Relaxed structures: In2Ga3PAs4

Films of In2Ga3PAs4 were cut with (010) or (100) faces. Each has the bulk's composition, and bare surfaces. Indices refer to the conventional cell of the ordered crystal (Imm2). The in-plane lattice was held at the bulk's, and all atoms relaxed.

In2Ga3PAs4 (Imm2), relaxed in PBEsol:
{"group": "Imm2", "cell": {"a": 4.08, "b": 20.441, "c": 5.802}, "sites": [["As", "4d", 0, 0.0987, 0.2258], ["As", "4d", 0, 0.2951, 0.2653], ["Ga", "2a", 0, 0, 0.9859], ["Ga", "4d", 0, 0.2008, 0.0042], ["In", "4d", 0, 0.4003, 0.0039], ["P", "2b", 0, 0.5, 0.2659]]}

In2Ga3PAs4 (Imm2), relaxed in r2SCAN:
{"group": "Imm2", "cell": {"a": 4.088, "b": 20.492, "c": 5.822}, "sites": [["As", "4d", 0, 0.0988, 0.2253], ["As", "4d", 0, 0.2949, 0.2655], ["Ga", "2a", 0, 0, 0.9864], ["Ga", "4d", 0, 0.2009, 0.0044], ["In", "4d", 0, 0.4001, 0.0036], ["P", "2b", 0, 0.5, 0.2659]]}

The (010) surface of In2Ga3PAs4 (Imm2), 10.2 Å film, relaxed in HSE06:
10
Lattice="5.8241 0 0 0 4.097 0 0 0 21.3759" pbc="T T F"
As 1.489 0 6.254
Ga 2.616 2.048 6.988
In 0.162 0 8.568
As 4.367 2.048 8.672
P 1.633 0 10.688
Ga 2.942 2.048 10.688
As 4.367 2.048 12.704
In 0.162 0 12.808
Ga 2.616 2.048 14.387
As 1.489 0 15.122

The (010) surface of In2Ga3PAs4 (Imm2), 10.2 Å film, relaxed in PBEsol:
10
Lattice="5.8028 0.0002 0 0.0002 4.0795 0 0 0 21.3759" pbc="T T F"
As 1.472 0 6.262
Ga 2.593 2.04 7.014
In 0.172 0 8.581
As 4.354 2.04 8.679
P 1.64 0 10.688
Ga 2.938 2.04 10.688
As 4.354 2.04 12.697
In 0.172 0 12.795
Ga 2.593 2.04 14.362
As 1.472 0 15.114

The (010) surface of In2Ga3PAs4 (Imm2), 10.2 Å film, relaxed in r2SCAN:
10
Lattice="5.824 0 0 0 4.0889 0 0 0 21.3759" pbc="T T F"
As 1.493 0 6.258
Ga 2.612 2.044 6.994
In 0.162 0 8.57
As 4.36 2.044 8.673
P 1.64 0 10.688
Ga 2.945 2.044 10.688
As 4.36 2.044 12.703
In 0.162 0 12.806
Ga 2.612 2.044 14.382
As 1.493 0 15.118

The (100) surface of In2Ga3PAs4 (Imm2), 8.2 Å film, relaxed in HSE06:
40
Lattice="20.528 0 0 0 5.8241 0 0 0 19.1216" pbc="T T F"
As 8.282 4.223 6.228
As 12.246 4.223 6.228
As 4.288 4.485 6.245
As 16.24 4.485 6.245
P 0 4.483 6.286
In 2.091 3.205 6.862
In 18.437 3.205 6.862
Ga 6.212 3.204 7.009
Ga 14.316 3.204 7.009
Ga 10.264 3.096 7.093
Ga 0 5.611 8.359
Ga 4.129 5.699 8.394
In 8.222 5.692 8.439
In 12.306 5.692 8.439
Ga 16.399 5.699 8.394
As 2.037 1.196 8.508
As 18.491 1.196 8.508
As 6.072 1.4 8.631
As 14.456 1.4 8.631
P 10.264 1.401 8.704
P 0 4.313 10.417
As 4.192 4.312 10.491
As 16.336 4.312 10.491
As 8.227 4.108 10.614
As 12.301 4.108 10.614
In 2.042 2.78 10.683
Ga 6.135 2.787 10.728
Ga 14.393 2.787 10.728
In 18.486 2.78 10.683
Ga 10.264 2.698 10.763
Ga 0 0.184 12.029
Ga 4.052 0.292 12.113
Ga 16.476 0.292 12.113
In 8.173 0.293 12.26
In 12.355 0.293 12.26
P 10.264 1.571 12.836
As 1.982 1.311 12.893
As 18.546 1.311 12.893
As 5.976 1.573 12.876
As 14.552 1.573 12.876

The (100) surface of In2Ga3PAs4 (Imm2), 8.2 Å film, relaxed in PBEsol:
40
Lattice="20.4418 0 0 0 5.8028 0 0 0 19.1216" pbc="T T F"
As 8.25 4.213 6.232
As 12.192 4.213 6.232
P 0 4.477 6.289
As 4.276 4.478 6.251
As 16.166 4.478 6.251
In 2.084 3.202 6.893
In 18.357 3.202 6.893
Ga 6.19 3.203 7.032
Ga 14.252 3.203 7.032
Ga 10.221 3.094 7.117
Ga 0 5.577 8.367
Ga 4.11 5.668 8.4
In 8.184 5.665 8.447
In 12.257 5.665 8.447
Ga 16.331 5.668 8.4
As 2.027 1.179 8.515
As 18.415 1.179 8.515
As 6.04 1.392 8.636
As 14.401 1.392 8.636
P 10.221 1.391 8.71
P 0 4.292 10.411
As 4.181 4.293 10.485
As 16.261 4.293 10.485
As 8.194 4.08 10.606
As 12.247 4.08 10.606
In 2.036 2.763 10.674
Ga 6.11 2.767 10.721
Ga 14.331 2.767 10.721
In 18.405 2.763 10.674
Ga 10.221 2.675 10.755
Ga 0 0.192 12.005
Ga 4.031 0.301 12.089
Ga 16.41 0.301 12.089
In 8.137 0.3 12.228
In 12.305 0.3 12.228
P 10.221 1.576 12.833
As 1.971 1.311 12.889
As 18.471 1.311 12.889
As 5.945 1.576 12.871
As 14.497 1.576 12.871

The (100) surface of In2Ga3PAs4 (Imm2), 8.2 Å film, relaxed in r2SCAN:
40
Lattice="20.4832 0 0 0 5.824 0 0 0 19.1216" pbc="T T F"
As 8.267 4.215 6.234
As 12.217 4.215 6.234
P 0 4.492 6.289
As 4.29 4.491 6.258
As 16.193 4.491 6.258
In 2.091 3.207 6.862
In 18.392 3.207 6.862
Ga 6.202 3.205 7.012
Ga 14.281 3.205 7.012
Ga 10.242 3.094 7.097
Ga 0 5.608 8.361
Ga 4.119 5.7 8.401
In 8.2 5.689 8.444
In 12.283 5.689 8.444
Ga 16.364 5.7 8.401
As 2.032 1.191 8.504
As 18.452 1.191 8.504
As 6.053 1.404 8.627
As 14.43 1.404 8.627
P 10.242 1.404 8.705
P 0 4.316 10.416
As 4.189 4.316 10.494
As 16.295 4.316 10.494
As 8.21 4.103 10.618
As 12.273 4.103 10.618
In 2.041 2.777 10.678
Ga 6.123 2.788 10.72
Ga 14.361 2.788 10.72
In 18.442 2.777 10.678
Ga 10.242 2.696 10.76
Ga 0 0.182 12.024
Ga 4.039 0.293 12.109
Ga 16.444 0.293 12.109
In 8.15 0.295 12.259
In 12.333 0.295 12.259
P 10.242 1.58 12.832
As 1.975 1.303 12.887
As 18.508 1.303 12.887
As 5.952 1.579 12.864
As 14.532 1.579 12.864
